Relaxed structures from a DFT study of interstitial Au in ZrO2 (Pca21)

They can include metastable forms and reference structures, such as a clean host or a free molecule. Learned potentials proposed many of the starting structures, and made any amorphous part.

A periodic cell (AuO64Zr32, charge +3), relaxed in r2SCAN:
97
Lattice="10.5722 0 0 5.2861 -10.1442 0 5.2861 0 -10.1948" pbc="T T T"
Zr 10.616 -8.968 -10.161
Zr 16.421 -8.878 -10.183
Zr 13.401 -1.233 -10.191
Zr 8.013 -1.379 -10.108
Au 13.771 -8.753 -9.929
O 14.91 -10.061 -9.021
O 19.974 -9.988 -8.868
O 17.291 -5.263 -8.93
O 11.995 -5.226 -8.93
O 9.364 -4.872 -8.924
O 14.633 -4.913 -8.921
O 12.163 -0.128 -8.894
O 6.721 -0.259 -8.798
O 13.799 -7.367 -8.467
O 16.628 -7.933 -8.353
O 8.652 -7.272 -8.417
O 6.034 -2.894 -8.414
O 11.312 -2.851 -8.419
O 8.661 -2.233 -8.358
O 13.951 -2.237 -8.381
O 11.24 -7.976 -8.348
Zr 10.386 -6.262 -7.65
Zr 15.728 -6.255 -7.66
Zr 18.415 -8.947 -7.564
Zr 7.766 -3.926 -7.634
Zr 13.04 -3.879 -7.623
Zr 5.113 -1.245 -7.625
Zr 10.452 -1.24 -7.593
Zr 12.832 -8.981 -7.355
O 14.361 -10.02 -6.401
O 6.487 -5.3 -6.389
O 11.782 -5.289 -6.376
O 9.135 -4.918 -6.368
O 14.435 -4.915 -6.395
O 11.754 -0.188 -6.367
O 9.105 -10.01 -6.295
O 6.394 -0.193 -6.261
O 15.041 -7.339 -5.962
O 9.799 -7.319 -5.867
O 7.176 -7.976 -5.77
O 7.187 -2.906 -5.839
O 12.459 -2.902 -5.846
O 4.531 -2.251 -5.834
O 9.839 -2.225 -5.827
O 12.392 -7.953 -5.687
Zr 15.958 -8.978 -5.147
Zr 8.081 -6.276 -5.089
Zr 13.374 -6.234 -5.1
Zr 5.424 -3.92 -5.126
Zr 10.701 -3.925 -5.094
Zr 13.35 -1.251 -5.082
Zr 8.06 -1.237 -5.07
Zr 10.616 -8.965 -4.976
O 14.609 -4.898 -3.85
O 14.623 -9.973 -3.836
O 6.677 -5.273 -3.84
O 11.965 -5.292 -3.835
O 9.32 -4.911 -3.826
O 6.683 -0.22 -3.795
O 11.937 -0.236 -3.845
O 9.296 -10.005 -3.736
O 5.962 -7.957 -3.324
O 8.661 -7.314 -3.298
O 13.943 -7.274 -3.325
O 5.986 -2.881 -3.311
O 11.272 -2.898 -3.288
O 3.353 -2.222 -3.277
O 8.638 -2.188 -3.272
O 11.261 -8.003 -3.182
Zr 7.66 -8.988 -2.703
Zr 13.091 -8.996 -2.618
Zr 5.111 -6.253 -2.574
Zr 7.752 -3.878 -2.615
Zr 13.033 -3.922 -2.6
Zr 10.428 -6.269 -2.545
Zr 5.133 -1.249 -2.532
Zr 10.41 -1.196 -2.532
O 14.401 -9.964 -1.259
O 11.833 -5.264 -1.289
O 6.524 -5.221 -1.308
O 3.895 -4.854 -1.299
O 9.187 -4.782 -1.314
O 6.52 -0.206 -1.264
O 8.948 -9.948 -1.247
O 1.147 -0.092 -1.247
O 12.672 -7.915 -0.787
O 7.185 -7.753 -0.818
O 7.211 -2.887 -0.761
O 12.482 -2.917 -0.782
O 4.634 -7.235 -0.742
O 9.991 -7.139 -0.668
O 4.541 -2.177 -0.73
O 9.9 -2.177 -0.7
Zr 8.087 -5.969 -0.067
Zr 13.431 -6.181 -0.014
Zr 5.444 -3.86 -0.024
Zr 10.749 -3.904 -0.018

A periodic cell (AuO64Zr32, charge +1), relaxed in r2SCAN:
97
Lattice="10.5722 0 0 5.2861 -10.1442 0 5.2861 0 -10.1948" pbc="T T T"
Zr 10.712 -8.959 -10.169
Zr 8.118 -1.181 -10.166
Au 13.737 -8.192 -9.519
O 14.796 -10.108 -8.964
O 12.001 -5.28 -9
O 14.622 -4.992 -8.991
O 9.363 -4.889 -8.957
O 19.95 -9.973 -8.915
O 17.305 -5.27 -8.947
O 12.08 -0.194 -8.932
O 6.703 -0.27 -8.827
O 16.575 -7.968 -8.402
O 8.643 -7.266 -8.39
O 11.295 -2.915 -8.392
O 8.655 -2.229 -8.374
O 13.944 -2.236 -8.386
O 11.248 -7.994 -8.302
O 5.987 -2.948 -8.339
Zr 18.37 -8.973 -7.65
Zr 10.404 -6.258 -7.684
Zr 7.792 -3.909 -7.67
Zr 13.068 -3.93 -7.682
Zr 5.106 -1.232 -7.652
O 13.964 -7.339 -7.618
Zr 15.76 -6.274 -7.616
Zr 10.455 -1.24 -7.626
Zr 12.866 -9.062 -7.296
O 9.126 -9.99 -6.364
O 6.547 -5.278 -6.403
O 11.836 -5.31 -6.422
O 9.183 -4.903 -6.414
O 14.491 -4.855 -6.412
O 11.791 -0.207 -6.374
O 14.421 -10.011 -6.331
O 6.408 -0.256 -6.243
O 12.506 -2.914 -5.872
O 7.248 -7.983 -5.834
O 9.883 -7.268 -5.843
O 7.249 -2.921 -5.798
O 4.562 -2.217 -5.821
O 9.868 -2.225 -5.808
O 15.301 -7.157 -5.574
O 12.468 -8.047 -5.546
Zr 16.043 -8.973 -5.088
Zr 8.107 -6.264 -5.141
Zr 13.435 -6.267 -5.147
Zr 5.447 -3.913 -5.141
Zr 10.759 -3.927 -5.133
Zr 13.37 -1.231 -5.119
Zr 10.641 -8.951 -4.997
Zr 8.101 -1.24 -5.04
O 6.702 -5.28 -3.876
O 12.009 -5.288 -3.868
O 9.338 -4.881 -3.886
O 14.624 -4.877 -3.854
O 9.316 -9.995 -3.81
O 14.665 -9.961 -3.806
O 6.706 -0.212 -3.788
O 12.001 -0.212 -3.819
O 6.014 -7.996 -3.268
O 8.677 -7.278 -3.338
O 6.009 -2.867 -3.321
O 11.291 -2.893 -3.293
O 3.361 -2.204 -3.282
O 11.241 -8.025 -3.155
O 13.905 -7.238 -3.234
O 8.674 -2.145 -3.228
Zr 7.749 -3.839 -2.679
Zr 7.782 -8.967 -2.608
Zr 13.094 -8.984 -2.587
Zr 5.112 -6.29 -2.62
Zr 10.45 -6.247 -2.599
Zr 13.064 -3.905 -2.582
Zr 5.124 -1.188 -2.563
Zr 10.472 -1.176 -2.524
O 6.472 -5.157 -1.402
O 9.238 -4.715 -1.409
O 9.198 -9.927 -1.288
O 14.481 -9.943 -1.268
O 11.835 -5.257 -1.302
O 3.881 -4.882 -1.304
O 6.583 -0.259 -1.285
O 1.278 -0.118 -1.228
O 7.168 -7.753 -0.923
O 9.926 -7.147 -0.779
O 4.595 -2.177 -0.753
O 12.585 -7.986 -0.731
O 4.62 -7.245 -0.716
O 1.967 -2.874 -0.729
O 7.278 -2.942 -0.713
O 9.95 -2.145 -0.678
Zr 8.041 -5.873 -0.268
Zr 10.917 -9.001 -0.064
Zr 13.404 -6.246 -0.036
Zr 5.416 -3.854 -0.041
Zr 10.799 -3.885 -0.014
Zr 8.141 -1.219 -0.025

A periodic cell (AuO64Zr32, charge -3), relaxed in r2SCAN:
97
Lattice="10.5722 0 0 5.2861 -10.1442 0 5.2861 0 -10.1948" pbc="T T T"
Zr 10.834 -8.977 -10.084
Zr 8.082 -1.105 -10.131
Au 13.537 -8.382 -9.619
O 9.656 -0.166 -9.094
O 11.965 -5.308 -9.004
O 17.255 -5.291 -8.988
O 14.581 -4.95 -8.991
O 9.325 -4.857 -8.965
O 19.953 -9.976 -8.927
O 12.124 -0.166 -8.92
O 6.628 -0.439 -8.74
O 11.302 -2.93 -8.414
O 13.92 -2.238 -8.374
O 16.525 -8.01 -8.28
O 8.575 -7.201 -8.343
O 5.933 -2.993 -8.339
O 8.635 -2.263 -8.336
O 11.107 -8.033 -8.146
Zr 18.392 -8.962 -7.668
Zr 10.392 -6.209 -7.694
Zr 13.058 -3.969 -7.69
Zr 7.723 -3.93 -7.695
Zr 10.473 -1.266 -7.653
Zr 15.558 -6.33 -7.628
Zr 5.097 -1.227 -7.628
Zr 12.85 -8.85 -7.283
O 13.59 -6.898 -7.23
O 9.135 -9.975 -6.369
O 14.416 -9.963 -6.438
O 6.501 -5.309 -6.427
O 11.763 -5.218 -6.402
O 9.15 -4.873 -6.428
O 14.504 -4.737 -6.359
O 11.819 -0.235 -6.407
O 6.421 -0.173 -6.231
O 9.919 -7.219 -5.859
O 12.483 -2.879 -5.888
O 7.288 -8.023 -5.837
O 7.232 -2.911 -5.812
O 4.595 -2.194 -5.776
O 9.854 -2.183 -5.797
O 15.336 -7.192 -5.618
O 12.497 -8.078 -5.353
Zr 16.042 -9.011 -5.176
Zr 8.094 -6.267 -5.191
Zr 13.48 -6.267 -5.142
Zr 5.456 -3.939 -5.109
Zr 10.738 -3.883 -5.119
Zr 8.063 -1.184 -5.107
Zr 13.388 -1.236 -5.135
Zr 10.624 -8.907 -4.967
O 14.637 -9.967 -3.876
O 12.035 -5.265 -3.882
O 9.327 -4.876 -3.905
O 11.992 -0.249 -3.86
O 9.326 -10.032 -3.836
O 6.759 -5.312 -3.849
O 14.696 -4.932 -3.817
O 6.695 -0.233 -3.77
O 8.77 -7.372 -3.516
O 16.537 -8.072 -3.427
O 6.001 -2.873 -3.311
O 11.277 -2.902 -3.283
O 3.353 -2.231 -3.316
O 8.65 -2.144 -3.28
O 11.247 -8.029 -3.113
O 13.97 -7.251 -3.142
Zr 7.756 -8.949 -2.658
Zr 7.747 -3.826 -2.653
Zr 13.076 -8.973 -2.58
Zr 10.451 -6.223 -2.64
Zr 13.102 -3.921 -2.567
Zr 10.441 -1.161 -2.557
Zr 5.261 -6.415 -2.472
Zr 5.123 -1.171 -2.54
O 9.172 -9.896 -1.357
O 7.075 -7.44 -1.417
O 6.459 -5.041 -1.368
O 9.236 -4.711 -1.417
O 14.459 -9.95 -1.314
O 11.848 -5.255 -1.335
O 3.883 -4.908 -1.291
O 6.527 -0.212 -1.258
O 1.24 -0.145 -1.289
O 9.961 -7.099 -0.897
O 4.536 -2.211 -0.809
O 12.585 -7.973 -0.685
O 1.94 -2.875 -0.738
O 7.25 -2.851 -0.737
O 9.92 -2.142 -0.707
O 4.655 -7.235 -0.572
Zr 8.09 -5.981 -0.236
Zr 5.401 -3.837 -0.054
Zr 10.818 -8.899 -0.002
Zr 13.386 -6.239 -0.034
Zr 10.793 -3.876 -0.04
Zr 8.123 -1.16 -0.03

A periodic cell (AuO64Zr32, charge -3, atomic moments summing to 1.5 μB), relaxed in r2SCAN:
97
Lattice="10.5722 0 0 5.2861 -10.1442 0 5.2861 0 -10.1948" pbc="T T T"
Zr 10.844 -8.944 -10.14
Zr 8.093 -1.121 -10.139
Au 13.648 -8.365 -9.482
O 9.7 -0.203 -9.152
O 19.969 -9.952 -8.963
O 11.97 -5.28 -9.004
O 17.253 -5.276 -8.985
O 14.575 -4.975 -8.98
O 9.327 -4.842 -8.962
O 12.144 -0.147 -8.938
O 6.638 -0.358 -8.771
O 11.298 -2.914 -8.419
O 13.925 -2.233 -8.394
O 16.509 -8.002 -8.305
O 11.131 -7.946 -8.308
O 8.567 -7.182 -8.34
O 5.939 -2.971 -8.349
O 8.617 -2.247 -8.341
Zr 18.399 -8.948 -7.681
Zr 10.386 -6.183 -7.693
Zr 13.059 -3.956 -7.682
Zr 7.722 -3.928 -7.688
Zr 5.099 -1.215 -7.654
Zr 15.542 -6.342 -7.599
Zr 10.466 -1.252 -7.645
Zr 12.704 -8.838 -7.189
O 13.548 -6.898 -7.17
O 14.419 -9.971 -6.462
O 9.147 -9.982 -6.419
O 6.49 -5.319 -6.433
O 11.755 -5.202 -6.396
O 9.138 -4.87 -6.42
O 14.5 -4.735 -6.356
O 11.825 -0.228 -6.419
O 6.453 -0.313 -6.211
O 9.934 -7.204 -5.862
O 12.481 -2.873 -5.888
O 7.296 -8.028 -5.836
O 7.246 -2.949 -5.795
O 4.584 -2.204 -5.802
O 9.857 -2.196 -5.804
O 15.351 -7.183 -5.605
Zr 16.032 -9.019 -5.188
O 12.639 -8.168 -5.163
Zr 8.095 -6.271 -5.185
Zr 13.399 -1.221 -5.159
Zr 13.483 -6.272 -5.109
Zr 5.457 -3.934 -5.118
Zr 10.738 -3.884 -5.111
Zr 8.082 -1.191 -5.124
Zr 10.682 -8.914 -4.993
O 9.307 -10.027 -3.873
O 14.64 -9.971 -3.885
O 6.756 -5.311 -3.851
O 12.029 -5.279 -3.866
O 9.334 -4.875 -3.893
O 11.984 -0.256 -3.867
O 14.693 -4.927 -3.817
O 6.693 -0.261 -3.763
O 8.733 -7.337 -3.468
O 16.54 -8.069 -3.425
O 5.995 -2.882 -3.306
O 11.282 -2.907 -3.273
O 3.351 -2.233 -3.332
O 8.666 -2.152 -3.274
O 11.226 -8.028 -3.065
O 13.979 -7.217 -3.097
Zr 7.758 -8.959 -2.675
Zr 7.744 -3.824 -2.659
Zr 13.07 -8.962 -2.627
Zr 10.432 -6.23 -2.621
Zr 13.102 -3.916 -2.568
Zr 5.11 -1.165 -2.578
Zr 10.443 -1.163 -2.564
Zr 5.248 -6.415 -2.48
O 9.169 -9.911 -1.377
O 6.462 -5.057 -1.365
O 9.208 -4.735 -1.396
O 14.469 -9.938 -1.341
O 7.013 -7.516 -1.328
O 11.825 -5.252 -1.323
O 3.876 -4.893 -1.286
O 6.538 -0.218 -1.276
O 1.272 -0.136 -1.285
O 9.912 -7.126 -0.854
O 4.529 -2.215 -0.833
O 12.583 -7.975 -0.686
O 1.941 -2.876 -0.728
O 7.249 -2.845 -0.745
O 9.927 -2.142 -0.716
O 4.619 -7.223 -0.593
Zr 8.042 -6 -0.243
Zr 10.844 -8.931 -0.052
Zr 5.404 -3.825 -0.055
Zr 13.381 -6.231 -0.036
Zr 10.778 -3.884 -0.027
Zr 8.134 -1.151 -0.047

A periodic cell (AuO64Zr32, charge -2, atomic moments summing to 0.7 μB), relaxed in r2SCAN:
97
Lattice="10.5722 0 0 5.2861 -10.1442 0 5.2861 0 -10.1948" pbc="T T T"
Zr 10.817 -8.966 -10.107
Zr 8.085 -1.165 -10.144
Au 13.593 -8.393 -9.596
O 9.663 -0.208 -9.119
O 11.95 -5.32 -9.007
O 17.241 -5.299 -8.973
O 14.571 -4.995 -8.988
O 9.314 -4.873 -8.96
O 19.964 -9.982 -8.935
O 12.129 -0.169 -8.933
O 6.661 -0.389 -8.762
O 5.934 -2.983 -8.356
O 11.296 -2.941 -8.422
O 8.626 -2.281 -8.351
O 13.924 -2.252 -8.383
O 16.491 -8.011 -8.31
O 8.565 -7.215 -8.345
O 11.121 -8.022 -8.186
Zr 18.381 -8.97 -7.668
Zr 10.374 -6.216 -7.686
Zr 13.052 -3.979 -7.693
Zr 7.718 -3.939 -7.691
Zr 15.595 -6.322 -7.602
Zr 10.464 -1.286 -7.647
Zr 5.106 -1.228 -7.638
Zr 12.83 -8.846 -7.264
O 13.617 -6.913 -7.242
O 14.399 -9.971 -6.451
O 9.118 -9.987 -6.381
O 6.489 -5.309 -6.415
O 11.757 -5.234 -6.407
O 9.134 -4.889 -6.418
O 14.496 -4.737 -6.357
O 11.803 -0.239 -6.411
O 6.399 -0.172 -6.243
O 9.9 -7.24 -5.856
O 12.469 -2.889 -5.899
O 7.27 -8.024 -5.846
O 7.217 -2.909 -5.826
O 4.588 -2.193 -5.789
O 9.841 -2.201 -5.8
O 15.336 -7.191 -5.605
O 12.476 -8.078 -5.351
Zr 16.029 -9.02 -5.175
Zr 8.082 -6.28 -5.174
Zr 13.471 -6.276 -5.151
Zr 5.441 -3.933 -5.104
Zr 10.733 -3.902 -5.113
Zr 8.058 -1.197 -5.112
Zr 13.376 -1.248 -5.146
Zr 10.606 -8.923 -4.965
O 14.629 -9.98 -3.88
O 12.022 -5.288 -3.876
O 9.328 -4.894 -3.891
O 11.979 -0.262 -3.856
O 9.303 -10.041 -3.84
O 6.749 -5.313 -3.848
O 14.685 -4.947 -3.817
O 6.682 -0.246 -3.782
O 8.735 -7.371 -3.479
O 16.537 -8.076 -3.426
O 5.999 -2.883 -3.311
O 11.273 -2.915 -3.282
O 3.348 -2.255 -3.33
O 8.649 -2.156 -3.285
O 13.954 -7.267 -3.157
O 11.222 -8.053 -3.1
Zr 7.739 -8.97 -2.656
Zr 7.742 -3.836 -2.654
Zr 13.071 -8.991 -2.592
Zr 10.432 -6.249 -2.622
Zr 13.089 -3.939 -2.573
Zr 5.106 -1.192 -2.56
Zr 10.434 -1.176 -2.559
Zr 5.226 -6.428 -2.488
O 9.157 -9.94 -1.358
O 6.449 -5.07 -1.372
O 9.201 -4.756 -1.399
O 14.459 -9.961 -1.316
O 7.006 -7.506 -1.35
O 11.815 -5.271 -1.323
O 3.861 -4.928 -1.29
O 6.53 -0.245 -1.272
O 1.25 -0.145 -1.269
O 9.911 -7.145 -0.862
O 4.526 -2.24 -0.827
O 12.566 -7.994 -0.697
O 1.936 -2.902 -0.733
O 7.246 -2.878 -0.732
O 9.917 -2.168 -0.722
O 4.609 -7.251 -0.589
Zr 8.028 -6.011 -0.245
Zr 5.389 -3.856 -0.054
Zr 10.831 -8.959 -0.033
Zr 13.366 -6.256 -0.032
Zr 10.767 -3.9 -0.032
Zr 8.129 -1.185 -0.032

A periodic cell (AuO64Zr32, atomic moments summing to 0.8 μB), relaxed in r2SCAN:
97
Lattice="10.5722 0 0 5.2861 -10.1442 0 5.2861 0 -10.1948" pbc="T T T"
Zr 10.729 -8.952 -10.183
Zr 8.104 -1.198 -10.159
Au 13.771 -8.325 -9.497
O 9.616 -0.102 -9.07
O 11.977 -5.277 -9.012
O 17.275 -5.269 -8.967
O 14.601 -4.994 -8.987
O 9.343 -4.872 -8.971
O 19.971 -9.965 -8.925
O 12.126 -0.161 -8.935
O 6.716 -0.257 -8.821
O 8.609 -7.235 -8.383
O 5.971 -2.931 -8.372
O 11.301 -2.905 -8.431
O 8.641 -2.242 -8.362
O 13.946 -2.229 -8.387
O 11.216 -7.964 -8.321
O 16.505 -7.972 -8.347
Zr 18.371 -8.954 -7.653
Zr 10.388 -6.218 -7.695
Zr 7.753 -3.913 -7.692
Zr 13.061 -3.936 -7.694
Zr 5.129 -1.203 -7.653
Zr 15.666 -6.28 -7.585
Zr 10.466 -1.254 -7.632
O 13.705 -6.983 -7.302
Zr 12.83 -8.885 -7.245
O 9.114 -9.969 -6.377
O 14.408 -9.945 -6.401
O 6.515 -5.272 -6.421
O 11.784 -5.244 -6.427
O 9.151 -4.881 -6.42
O 14.508 -4.733 -6.386
O 11.789 -0.199 -6.386
O 6.396 -0.179 -6.256
O 9.884 -7.249 -5.862
O 12.476 -2.878 -5.897
O 7.261 -7.99 -5.826
O 7.222 -2.887 -5.832
O 4.582 -2.163 -5.805
O 9.85 -2.191 -5.806
O 15.353 -7.133 -5.538
O 12.441 -8.049 -5.402
Zr 8.089 -6.255 -5.156
Zr 13.448 -6.257 -5.195
Zr 16.043 -8.974 -5.106
Zr 5.444 -3.886 -5.135
Zr 10.739 -3.905 -5.129
Zr 8.079 -1.197 -5.092
Zr 13.365 -1.225 -5.139
Zr 10.601 -8.936 -4.975
O 6.709 -5.276 -3.881
O 11.996 -5.287 -3.888
O 9.326 -4.882 -3.89
O 14.63 -4.891 -3.856
O 9.292 -10.009 -3.819
O 14.639 -9.958 -3.842
O 6.683 -0.228 -3.793
O 11.982 -0.222 -3.83
O 8.679 -7.303 -3.381
O 5.994 -8.018 -3.282
O 5.998 -2.882 -3.303
O 11.277 -2.898 -3.292
O 3.348 -2.224 -3.315
O 8.656 -2.147 -3.272
O 13.9 -7.238 -3.223
O 11.204 -8.054 -3.098
Zr 7.748 -3.84 -2.667
Zr 7.764 -8.972 -2.61
Zr 13.075 -8.98 -2.602
Zr 5.114 -6.306 -2.621
Zr 10.435 -6.247 -2.607
Zr 13.062 -3.918 -2.599
Zr 5.108 -1.196 -2.568
Zr 10.445 -1.176 -2.547
O 6.476 -5.167 -1.398
O 9.216 -4.754 -1.398
O 9.174 -9.955 -1.324
O 14.472 -9.942 -1.289
O 11.824 -5.266 -1.321
O 3.872 -4.894 -1.318
O 6.568 -0.268 -1.288
O 1.26 -0.135 -1.237
O 7.119 -7.736 -0.976
O 9.917 -7.164 -0.796
O 4.566 -2.214 -0.793
O 12.589 -7.987 -0.717
O 4.602 -7.244 -0.708
O 1.956 -2.896 -0.734
O 7.27 -2.925 -0.729
O 9.929 -2.159 -0.713
Zr 8.036 -5.962 -0.241
Zr 10.912 -8.996 -0.072
Zr 5.417 -3.864 -0.069
Zr 13.389 -6.239 -0.044
Zr 10.78 -3.898 -0.027
Zr 8.139 -1.208 -0.025

A periodic cell (AuO64Zr32, charge +2, atomic moments summing to 0.9 μB), relaxed in r2SCAN:
97
Lattice="10.5722 0 0 5.2861 -10.1442 0 5.2861 0 -10.1948" pbc="T T T"
Zr 10.665 -8.965 -10.164
Zr 13.428 -1.218 -10.193
Zr 8.087 -1.315 -10.141
Au 13.689 -8.675 -9.902
O 14.837 -10.064 -8.968
O 19.971 -9.972 -8.891
O 17.299 -5.27 -8.927
O 12.002 -5.225 -8.927
O 9.371 -4.883 -8.924
O 14.65 -4.866 -8.926
O 12.122 -0.156 -8.912
O 6.727 -0.277 -8.801
O 11.26 -7.973 -8.35
O 16.615 -7.952 -8.372
O 8.66 -7.264 -8.391
O 6.029 -2.913 -8.371
O 11.317 -2.866 -8.387
O 8.676 -2.24 -8.369
O 13.954 -2.205 -8.355
O 13.843 -7.225 -8.265
Zr 15.73 -6.263 -7.664
Zr 18.404 -8.954 -7.603
Zr 10.412 -6.253 -7.649
Zr 7.779 -3.923 -7.639
Zr 13.066 -3.878 -7.624
Zr 5.137 -1.224 -7.63
Zr 10.457 -1.231 -7.599
Zr 12.902 -8.974 -7.381
O 14.399 -10.003 -6.364
O 6.517 -5.293 -6.378
O 11.81 -5.279 -6.372
O 9.162 -4.906 -6.368
O 14.465 -4.889 -6.382
O 11.788 -0.194 -6.369
O 9.139 -9.992 -6.337
O 6.437 -0.184 -6.271
O 9.85 -7.287 -5.85
O 15.126 -7.296 -5.873
O 7.224 -7.978 -5.79
O 7.229 -2.902 -5.822
O 12.496 -2.904 -5.825
O 4.573 -2.225 -5.815
O 9.869 -2.215 -5.81
O 12.447 -7.948 -5.689
Zr 16.005 -8.973 -5.127
Zr 8.102 -6.269 -5.096
Zr 13.411 -6.227 -5.1
Zr 5.459 -3.913 -5.118
Zr 10.732 -3.921 -5.09
Zr 8.091 -1.226 -5.058
Zr 13.385 -1.23 -5.101
Zr 10.66 -8.951 -5.007
O 9.327 -9.994 -3.797
O 14.657 -9.967 -3.819
O 6.711 -5.275 -3.829
O 12 -5.283 -3.829
O 9.348 -4.902 -3.822
O 14.65 -4.896 -3.834
O 6.713 -0.201 -3.797
O 11.982 -0.226 -3.837
O 6.001 -7.962 -3.323
O 8.69 -7.305 -3.302
O 13.96 -7.263 -3.295
O 6.017 -2.878 -3.299
O 11.294 -2.897 -3.269
O 3.374 -2.21 -3.274
O 11.283 -7.996 -3.186
O 8.668 -2.174 -3.247
Zr 7.729 -8.986 -2.673
Zr 13.112 -8.983 -2.595
Zr 5.145 -6.265 -2.561
Zr 7.769 -3.871 -2.601
Zr 13.069 -3.914 -2.586
Zr 5.149 -1.212 -2.551
Zr 10.443 -6.263 -2.543
Zr 10.449 -1.186 -2.533
O 9.144 -9.963 -1.31
O 14.459 -9.953 -1.261
O 11.844 -5.259 -1.282
O 6.527 -5.193 -1.301
O 3.902 -4.868 -1.288
O 9.203 -4.783 -1.308
O 6.582 -0.231 -1.276
O 1.234 -0.102 -1.246
O 7.124 -7.695 -0.899
O 12.628 -7.943 -0.757
O 1.952 -2.903 -0.757
O 4.608 -7.251 -0.732
O 9.97 -7.138 -0.665
O 7.255 -2.897 -0.722
O 4.59 -2.183 -0.737
O 9.935 -2.16 -0.69
Zr 11.034 -8.944 -0.016
Zr 13.426 -6.21 -0.011
Zr 8.101 -5.978 -0.048
Zr 5.455 -3.864 -0.01
Zr 10.778 -3.89 -0.007

A periodic cell (AuO64Zr32, charge +4, atomic moments summing to 0.9 μB), relaxed in r2SCAN:
97
Lattice="10.5722 0 0 5.2861 -10.1442 0 5.2861 0 -10.1948" pbc="T T T"
Zr 13.44 -1.256 -10.18
Zr 10.636 -8.952 -10.144
Zr 16.502 -8.925 -10.136
Zr 8.017 -1.443 -10.109
Au 13.817 -8.78 -9.949
O 15.007 -10.067 -9.051
O 11.989 -5.212 -8.909
O 17.287 -5.219 -8.915
O 9.362 -4.87 -8.917
O 14.641 -4.907 -8.919
O 12.271 -0.092 -8.878
O 6.987 -0.023 -8.888
O 20.099 -10.039 -8.838
O 6.143 -2.729 -8.557
O 8.676 -7.292 -8.453
O 13.828 -7.346 -8.519
O 11.346 -2.828 -8.437
O 13.997 -2.265 -8.376
O 8.711 -2.247 -8.372
O 11.276 -7.933 -8.309
O 16.667 -7.906 -8.343
Zr 15.729 -6.247 -7.663
Zr 10.378 -6.258 -7.639
Zr 7.774 -3.913 -7.635
Zr 13.042 -3.874 -7.611
Zr 5.127 -1.276 -7.558
Zr 10.461 -1.252 -7.578
Zr 18.452 -8.912 -7.516
Zr 12.924 -8.825 -7.253
O 14.363 -10.046 -6.41
O 6.472 -5.293 -6.376
O 11.775 -5.29 -6.362
O 9.113 -4.915 -6.358
O 14.443 -4.921 -6.382
O 11.748 -0.179 -6.361
O 9.094 -10.029 -6.268
O 6.413 -0.138 -6.321
O 14.911 -7.422 -6.06
O 9.737 -7.351 -5.889
O 7.124 -2.863 -5.905
O 12.438 -2.898 -5.853
O 17.694 -7.952 -5.773
O 4.505 -2.263 -5.839
O 9.809 -2.243 -5.842
O 12.337 -7.919 -5.596
Zr 15.938 -8.984 -5.15
Zr 8.059 -6.271 -5.077
Zr 13.367 -6.207 -5.073
Zr 5.418 -3.925 -5.101
Zr 10.686 -3.92 -5.09
Zr 13.32 -1.257 -5.064
Zr 8.038 -1.233 -5.089
Zr 10.588 -8.983 -4.979
O 11.908 -0.236 -3.85
O 14.594 -9.973 -3.844
O 6.669 -5.262 -3.827
O 11.936 -5.306 -3.821
O 9.311 -4.922 -3.828
O 14.596 -4.904 -3.842
O 6.653 -0.229 -3.816
O 9.267 -10.011 -3.729
O 5.948 -7.952 -3.334
O 8.643 -7.317 -3.286
O 13.939 -7.28 -3.33
O 5.985 -2.882 -3.307
O 11.263 -2.896 -3.305
O 3.348 -2.241 -3.287
O 8.623 -2.2 -3.306
O 11.222 -8.028 -3.153
Zr 7.636 -9.004 -2.7
Zr 13.075 -9.002 -2.623
Zr 5.098 -6.259 -2.558
Zr 10.41 -6.278 -2.58
Zr 7.75 -3.873 -2.597
Zr 13.018 -3.925 -2.604
Zr 5.123 -1.246 -2.534
Zr 10.391 -1.19 -2.543
O 8.92 -9.999 -1.261
O 11.78 -5.315 -1.27
O 6.505 -5.228 -1.293
O 3.869 -4.862 -1.294
O 9.182 -4.844 -1.313
O 6.533 -0.238 -1.258
O 1.117 -0.094 -1.256
O 14.392 -9.958 -1.244
O 12.667 -7.897 -0.814
O 7.201 -7.774 -0.799
O 12.467 -2.948 -0.826
O 9.878 -2.212 -0.757
O 4.642 -7.228 -0.732
O 7.225 -2.908 -0.745
O 4.534 -2.194 -0.741
O 9.936 -7.236 -0.602
Zr 13.424 -6.179 -0.01
Zr 8.048 -5.96 -0.042
Zr 5.439 -3.858 -0.018
Zr 10.742 -3.907 -0.036
